Relaxed structures: BaMgAgGa

Films of BaMgAgGa with (11-20) faces were cut to different thicknesses. Each has the bulk's composition, and bare surfaces. The in-plane lattice was held at the bulk's, and all atoms relaxed.

The (11-20) surface of BaMgAgGa (R3m), 4.7 Å film, relaxed in PBEsol:
8
Lattice="7.8875 -0.0004 0 -2.2878 5.9073 0 0 0 15.3497" pbc="T T F"
Mg -1.149 3.018 6.33
Ag 5.141 0.619 6.629
Ba 2.761 2.921 6.594
Ga 0.408 5.346 6.646
Ga 5.495 2.392 8.704
Ag 0.054 3.573 8.721
Ba 5.561 5.874 8.756
Mg 3.939 0.064 9.019

The (11-20) surface of BaMgAgGa (R3m), 7.0 Å film, relaxed in PBEsol:
12
Lattice="7.8875 -0.0004 0 -2.2878 5.9073 0 0 0 17.6994" pbc="T T F"
Mg -1.071 2.911 6.428
Ba 2.808 2.94 6.454
Ga 0.401 5.303 6.472
Ag 5.11 0.675 6.581
Mg 3.831 0.04 8.85
Ba 7.828 0.041 8.85
Ga 5.377 2.462 8.85
Ag 0.126 3.6 8.85
Ag 5.11 0.675 11.118
Ba 2.808 2.94 11.245
Ga 0.401 5.303 11.227
Mg -1.071 2.911 11.271

The (11-20) surface of BaMgAgGa (R3m), 9.4 Å film, relaxed in PBEsol:
16
Lattice="7.8875 -0.0004 0 -2.2878 5.9073 0 0 0 20.0491" pbc="T T F"
Mg -1.043 2.9 6.386
Ba 2.842 2.875 6.354
Ag 5.132 0.631 6.634
Ga 0.509 5.228 6.555
Ga 5.297 2.49 8.71
Ag 0.097 3.664 8.783
Ba 7.807 0.05 8.871
Mg 3.856 0.061 8.978
Mg 6.656 3.014 11.071
Ba 2.72 3.004 11.178
Ag 5.184 0.71 11.266
Ga 0.21 5.444 11.339
Ag 0.044 3.585 13.415
Ga 5.596 2.274 13.494
Ba -2.246 5.829 13.695
Mg 1.757 5.853 13.663
